Crystal record: CaRu2GeAs (I4mm)

The starting structure is a calculated one from the Open Quantum Materials Database.

We optimised the atoms and lattice with plane-wave r2SCAN in VASP, keeping the symmetry. For comparison we relaxed it with PBEsol (VASP) and the machine-learned potential SevenNet-l3i5.

Computing times, on virtual CPUs of a shared Intel Xeon server
Method | k-points | One run
r2SCAN (VASP) | 9×9×9 | not given
r2SCAN (GPAW) | 9×9×9 | 86 s on 8 CPUs
PBEsol (VASP) | 9×9×9 | not given
r2SCAN+rVV10 (VASP) | 9×9×9 | not given
SevenNet-l3i5 | n/a | under 1 s on 1 CPU
One run is the wall time to compute the 5-atom cell from scratch, at fixed geometry with those k-points, plus any analysis of its bands, orbitals and charges, which differs between methods.

The density of states is a broadened average over interpolated bands, and can be 20% or more from the value at the Fermi level itself.

The crystal is tetragonal (I4mm). Its primitive cell in extended XYZ format, in Å:
5
Lattice="-4.2215 0 0 0 4.2215 0 2.1108 -2.1108 -5.0549" pbc="T T T"
Ca -2.111 2.111 -5.053
Ge -2.111 2.111 -1.34
As 0 0 -3.701
Ru -2.111 0 -2.536
Ru 0 2.111 -2.536

Formation energy (eV/atom): r2SCAN gives −0.675, PBEsol gives −0.601, SevenNet-l3i5 gives −0.609
Volume per atom (Å³): r2SCAN gives 18.02, PBEsol gives 17.68, SevenNet-l3i5 gives 18.58
Bulk modulus (GPa): PBEsol gives 121, SevenNet-l3i5 gives 103
Density of states at E_F (states/eV per atom): r2SCAN gives 0.51, PBEsol gives 0.55
Shear modulus (GPa): PBEsol gives 62, SevenNet-l3i5 gives 36
Debye temperature from elasticity (K): PBEsol gives 369, SevenNet-l3i5 gives 287
Highest phonon at Γ (cm⁻¹): PBEsol gives 287, SevenNet-l3i5 gives 264

It has no band gap in r2SCAN, and the states at the Fermi level are mainly Ru d.

At 0 K, PBEsol finds no imaginary vibration at the zone centre.